Relaxed structures: SiO2

In SiO2, one Si atom in 16 (site 1 of 4) was replaced by Sn or Sb. All runs used one cell of 48 atoms, in which the atoms and the lattice relaxed.

Sn substituting for Si (site 1 of 4) in SiO2 (P1), 1 in 16, relaxed in PBEsol:
48
Lattice="6.547 -7.0132 -0.5823 -6.1558 -3.5767 6.4568 -7.1144 -3.4141 -5.6296" pbc="T T T"
O -1.329 -9.088 -5.46
Si -4.772 -4.929 -4.795
Si -0.969 -7.703 -4.731
O -6.038 -3.935 -4.579
O -2.299 -7.123 -4.048
O 0.216 -7.917 -3.627
O -4.015 -5.216 -3.374
O -4.678 -7.773 -3.161
Si -3.445 -6.711 -3.001
O -9.094 -5.254 -3.024
Si -8.493 -6.727 -2.601
O 1.644 -6.734 -1.713
O -2.792 -6.703 -1.528
O -8.148 -6.73 -1.025
Si 6.356 -7.06 -0.428
Si 1.396 -6.91 -0.118
O -4.996 -8.22 0.023
O 0.211 -8 0.13
O -1.418 -1.11 0.134
Sn -3.557 -6.954 0.223
O 1.758 -2.963 0.324
Si -8.53 -6.926 0.54
O 0.952 -5.491 0.533
O -6.637 -10.158 0.642
O -1.638 -9.895 0.619
O -9.864 -7.856 0.623
O 2.784 -7.383 0.592
O -3.322 -2.925 0.629
O -4.379 -5.353 0.912
Si -6.068 -8.709 1.135
Si -2.63 -1.53 1.129
Si -0.936 -8.506 1.166
O -8.836 -5.484 1.221
O -7.276 -7.632 1.304
O -2.074 -7.373 1.382
Si 1.254 -4.139 1.36
Si -2.069 -11.183 1.552
Si -3.791 -4.078 1.7
O -0.064 -3.638 2.149
O -3.419 -10.832 2.377
O -5.303 -8.947 2.576
O -0.3 -8.832 2.635
O -4.958 -3.495 2.637
O -2.51 -4.432 2.652
Si 0.289 -10.319 2.975
Si -4.774 -10.396 3.152
O -7.399 -4.417 3.196
O -5.82 -3.417 5.098

Sb substituting for Si (site 1 of 4) in SiO2 (P1), 1 in 16, spin-polarized, relaxed in PBEsol:
48
Lattice="6.6549 -6.8944 -0.6338 -6.2711 -3.4752 6.3794 -7.2398 -3.4049 -5.6007" pbc="T T T"
O -1.348 -8.979 -5.462
Si -1.029 -7.607 -4.687
Si -4.891 -4.893 -4.745
O -6.176 -3.925 -4.509
O -2.33 -7.159 -3.863
O 0.261 -7.76 -3.689
O -4.1 -5.225 -3.352
O -4.796 -7.775 -3.185
O -9.234 -5.211 -3.022
Si -3.572 -6.725 -2.933
Si -8.628 -6.68 -2.591
O 1.738 -6.511 -1.829
O -3.039 -6.724 -1.412
O -8.3 -6.653 -1.012
Si 6.462 -6.96 -0.469
Si 1.509 -6.784 -0.247
O 0.396 -7.959 -0.079
O -5.458 -7.818 -0.139
O -1.414 -1.138 0.113
O 1.762 -2.922 0.312
Sb -3.615 -7.172 0.364
O -1.659 -9.588 0.504
O 2.912 -7.224 0.453
Si -8.783 -6.75 0.531
O 0.963 -5.44 0.475
O -6.954 -9.906 0.61
O -10.136 -7.652 0.601
O -3.378 -2.917 0.65
O -4.241 -5.424 0.85
Si -0.777 -8.278 0.998
Si -6.371 -8.446 1.052
O -1.763 -6.991 1.139
O -9.069 -5.265 1.119
Si -2.646 -1.526 1.099
Si 1.249 -4.106 1.335
Si -2.133 -10.875 1.419
O -7.595 -7.438 1.404
Si -3.796 -4.121 1.687
O -0.071 -3.62 2.136
O -3.502 -10.482 2.186
O -5.432 -8.677 2.395
O -0.121 -8.654 2.446
O -5.061 -3.682 2.583
O -2.532 -4.392 2.682
Si 0.32 -10.179 2.838
Si -4.864 -10.11 2.977
O -7.597 -4.27 3.13
O -5.933 -3.351 5.028
